Relaxed structures: PbGeS2Se2

Biaxial strain was applied to a sheet of PbGeS2Se2 in its plane. Positive strain is tensile. Only the atoms relaxed in the strained cells.

A sheet of PbGeS2Se2, relaxed in PBE (GPAW):
6
Lattice="6.6368 0 0 0 3.607 0 0 0 16.266" pbc="T T F"
Se 5.275 1.803 6.456
S 2.362 0 6.725
Pb 0 0 8.133
Ge 3.318 1.803 8.133
S 4.275 0 9.541
Se 1.362 1.803 9.81

A sheet of PbGeS2Se2, +0.8% biaxial strain in its plane, relaxed in PBE (GPAW):
6
Lattice="6.6911 0 0 0 3.6353 0 0 0 16.266" pbc="T T F"
Se 5.317 1.818 6.467
S 2.383 0 6.731
Pb 0 0 8.133
Ge 3.346 1.818 8.133
S 4.308 0 9.535
Se 1.374 1.818 9.799

A sheet of PbGeS2Se2, +1.6% biaxial strain in its plane, relaxed in PBE (GPAW):
6
Lattice="6.7442 0 0 0 3.6642 0 0 0 16.266" pbc="T T F"
Se 5.36 1.832 6.478
S 2.405 0 6.737
Pb 0 0 8.133
Ge 3.372 1.832 8.133
S 4.339 0 9.529
Se 1.384 1.832 9.788

A sheet of PbGeS2Se2, +2.4% biaxial strain in its plane, relaxed in PBE (GPAW):
6
Lattice="6.7973 0 0 0 3.693 0 0 0 16.266" pbc="T T F"
Se 5.402 1.847 6.489
S 2.427 0 6.743
Pb 0 0 8.133
Ge 3.399 1.847 8.133
S 4.37 0 9.523
Se 1.395 1.847 9.777
